NbGe2 (I4/mmm)

NbGe2 was modelled from TiSi2 (Fddd) by replacing Ti by Nb, then replacing Si by Ge, then relaxing it anew from the MoSi2 type structure.

Method
We optimised the atoms and lattice with plane-wave PBE in GPAW, keeping the symmetry. For comparison we relaxed it with the machine-learned potential PET-OMAD-S.

Computing times, on virtual CPUs of a shared server
Method | k-points | One run
PBE (GPAW) | 13×13×13 | 66 s on 2 CPUs
SCAN (GPAW) | 13×13×13 | 4.4 min on 2 CPUs
PET-OMAD-S | n/a | under 1 s on 1 CPU
One run is the wall time to compute the 3-atom cell from scratch, at fixed geometry with those k-points, plus any analysis of its bands, orbitals and charges, which differs between methods.

The density of states is a broadened average over interpolated bands, and can be 20% or more from the value at the Fermi level itself. The Fermi velocity is from interpolated bands, which at times puts it 10 to 20% too low.

Structure
The crystal is tetragonal, I4/mmm (No. 139), with a = 3.398 Å, c = 8.568 Å. Its sites are Nb 2a (0, 0, 0); Ge 4e (0, 0, 0.337).

Properties
Property | PBE | PET-OMAD-S
Formation energy (eV/atom) | −0.289 | −0.364
Volume per atom (Å³) | 16.49 | 15.96
Bulk modulus (GPa) | n/a | 138
Density of states at E_F (states/eV per atom) | 0.31 | n/a
Mean Fermi velocity (10⁵ m/s) | 7.1 | n/a

It has no band gap in PBE, and the states at the Fermi level are mainly Nb d.

Experiment
A sample of this composition has been made, with a cell that fits P6222 (Sato et al., 2023).

Stability
At 0 K, PET-OMAD-S finds no imaginary vibration in a supercell of 24 atoms. In PBE another structure, of space group Fddd, lies 32 meV/atom lower.